Relaxed structures: RbCu2I3

Films of RbCu2I3 were cut with (001) or (100) faces. Each has the bulk's composition, and bare surfaces. The in-plane lattice was held at the bulk's, and all atoms relaxed.

RbCu2I3 (Pnma), relaxed in HSE06:
{"group": "Pnma", "cell": {"a": 14.382, "b": 5.506, "c": 10.981}, "sites": [["Cu", "8d", 0.0229, 0.0008, 0.3409], ["I", "4c", 0.065, 0.75, 0.8273], ["I", "4c", 0.104, 0.25, 0.5273], ["I", "4c", 0.1624, 0.75, 0.2504], ["Rb", "4c", 0.1766, 0.25, 0.0199]]}

The (001) surface of RbCu2I3 (Pnma), 16.6 Å film, relaxed in HSE06:
36
Lattice="14.4267 0 0 0 5.503 0 0 0 29.0248" pbc="T T F"
I 8.64 1.376 5.645
I 4.55 1.376 6.573
Cu 6.797 0.12 7.005
Cu 6.797 2.631 7.005
Rb 10.537 4.127 7.336
I 14.2 4.127 7.607
Rb 3.431 4.127 8.844
I 7.201 4.127 8.985
Cu 13.607 0.014 9.711
I 11.369 1.376 9.746
Cu 13.607 2.738 9.711
I 1.438 1.376 10.43
I 13.447 4.127 12.104
Cu 1.271 2.762 12.826
I 3.508 4.127 12.84
Cu 1.271 5.493 12.826
Rb 11.486 1.376 13.697
I 7.862 1.376 14.099
I 0.649 1.376 14.926
Rb 4.273 1.376 15.328
Cu 8.484 2.762 16.199
I 10.722 4.127 16.185
Cu 8.484 5.493 16.199
I 6.234 4.127 16.921
I 8.651 1.376 18.595
Cu 6.394 0.014 19.313
I 4.156 1.376 19.279
Cu 6.394 2.738 19.313
I 14.415 4.127 20.04
Rb 10.644 4.127 20.181
I 6.986 4.127 21.418
Rb 3.324 4.127 21.689
Cu 14.01 0.12 22.02
Cu 14.01 2.631 22.02
I 11.763 1.376 22.452
I 1.427 1.376 23.379

The (001) surface of RbCu2I3 (Pnma), 16.6 Å film, relaxed in PBEsol:
36
Lattice="13.8492 0 0 0 5.1554 0 0 0 29.0248" pbc="T T F"
I 8.229 1.289 5.526
I 4.312 1.289 6.549
Cu 6.516 0.042 6.995
Cu 6.516 2.535 6.995
Rb 10.176 3.867 7.203
I 13.728 3.867 7.596
Rb 3.409 3.867 8.939
I 7.044 3.867 9.025
Cu 13.043 0.003 9.697
I 10.8 1.289 9.688
Cu 13.043 2.574 9.697
I 1.414 1.289 10.482
I 12.873 3.867 12.059
Cu 1.233 2.579 12.851
I 3.472 3.867 12.9
Cu 1.233 5.155 12.851
Rb 10.908 1.289 13.59
I 7.424 1.289 14.083
I 0.499 1.289 14.942
Rb 3.983 1.289 15.435
I 10.397 3.867 16.125
Cu 8.158 2.579 16.174
Cu 8.158 5.155 16.174
I 5.949 3.867 16.966
I 8.339 1.289 18.543
Cu 6.118 0.003 19.328
I 3.876 1.289 19.336
Cu 6.118 2.574 19.328
I 0.12 3.867 19.999
Rb 10.333 3.867 20.086
I 6.803 3.867 21.429
Rb 3.251 3.867 21.822
Cu 13.441 0.042 22.03
Cu 13.441 2.535 22.03
I 11.237 1.289 22.476
I 1.304 1.289 23.499

The (001) surface of RbCu2I3 (Pnma), 16.6 Å film, relaxed in r2SCAN:
36
Lattice="14.1899 0 0 0 5.219 0 0 0 29.0248" pbc="T T F"
I 8.424 1.305 5.484
I 4.447 1.305 6.51
Cu 6.682 0.054 6.968
Cu 6.682 2.556 6.968
Rb 10.415 3.914 7.16
I 14.041 3.914 7.543
Rb 3.483 3.914 8.91
I 7.197 3.914 9.009
Cu 13.367 0.004 9.666
I 11.1 1.305 9.662
Cu 13.367 2.605 9.666
I 1.439 1.305 10.446
I 13.2 3.914 12.07
Cu 1.258 0 12.862
Cu 1.258 2.61 12.862
I 3.522 3.914 12.892
Rb 11.191 1.305 13.588
I 7.632 1.305 14.048
I 0.537 1.305 14.977
Rb 4.096 1.305 15.436
I 10.617 3.914 16.133
Cu 8.353 0 16.163
Cu 8.353 2.61 16.163
I 6.105 3.914 16.954
I 8.534 1.305 18.579
Cu 6.272 0.004 19.359
I 4.005 1.305 19.362
Cu 6.272 2.605 19.359
I 0.102 3.914 20.016
Rb 10.578 3.914 20.115
I 6.946 3.914 21.482
Rb 3.32 3.914 21.865
Cu 13.776 0.054 22.057
Cu 13.776 2.556 22.057
I 11.542 1.305 22.515
I 1.329 1.305 23.541

The (100) surface of RbCu2I3 (Pnma), 13.9 Å film, relaxed in HSE06:
24
Lattice="5.503 0 0 0 10.9778 0 0 0 24.8282" pbc="T T F"
I 4.127 2.863 6.549
Rb 1.376 5.248 6.921
I 1.376 10.705 7.267
I 4.127 7.422 7.849
Cu 0.007 1.722 8.473
Cu 2.745 1.722 8.473
Cu 0.017 9.295 9.091
Cu 2.734 9.295 9.091
I 1.376 3.413 9.997
I 4.127 0.277 10.327
I 1.376 8.188 11.073
Rb 4.127 5.718 11.501
Rb 1.376 0.229 13.328
I 4.127 2.699 13.756
I 1.376 5.766 14.502
I 4.127 8.902 14.831
Cu 2.769 3.806 15.737
Cu 5.486 3.806 15.737
Cu 2.758 7.211 16.355
Cu 5.496 7.211 16.355
I 1.376 1.933 16.979
I 4.127 5.216 17.561
Rb 4.127 10.737 17.907
I 1.376 8.352 18.28

The (100) surface of RbCu2I3 (Pnma), 13.9 Å film, relaxed in PBEsol:
24
Lattice="5.1554 0 0 0 11.0444 0 0 0 24.8282" pbc="T T F"
I 3.867 2.805 6.603
Rb 1.289 5.219 7.051
I 1.289 10.761 7.427
I 3.867 7.473 7.995
Cu 0.006 1.741 8.578
Cu 2.572 1.741 8.578
Cu 0.007 9.349 9.245
Cu 2.57 9.349 9.245
I 1.289 3.444 10.085
I 3.867 0.301 10.421
I 1.289 8.292 11.244
Rb 3.867 5.789 11.504
Rb 1.289 0.267 13.324
I 3.867 2.769 13.584
I 1.289 5.823 14.407
I 3.867 8.966 14.743
Cu 2.585 3.827 15.583
Cu 5.148 3.827 15.583
Cu 2.584 7.263 16.25
Cu 5.149 7.263 16.25
I 1.289 1.951 16.834
I 3.867 5.239 17.401
Rb 3.867 10.741 17.777
I 1.289 8.328 18.225

The (100) surface of RbCu2I3 (Pnma), 13.9 Å film, relaxed in r2SCAN:
24
Lattice="5.219 0 0 0 11.2039 0 0 0 24.8282" pbc="T T F"
I 3.914 2.855 6.49
Rb 1.305 5.324 6.888
I 1.305 10.915 7.313
I 3.914 7.583 7.899
Cu 0.009 1.765 8.478
Cu 2.601 1.765 8.478
Cu 0.01 9.486 9.154
Cu 2.599 9.486 9.154
I 1.305 3.515 9.977
I 3.914 0.303 10.353
I 1.305 8.391 11.164
Rb 3.914 5.834 11.521
Rb 1.305 0.233 13.307
I 3.914 2.789 13.664
I 1.305 5.905 14.475
I 3.914 9.117 14.851
Cu 2.62 3.884 15.674
Cu 5.209 3.884 15.674
Cu 2.618 7.367 16.351
Cu 5.21 7.367 16.351
I 1.305 1.981 16.929
I 3.914 5.313 17.515
Rb 3.914 10.926 17.941
I 1.305 8.457 18.338
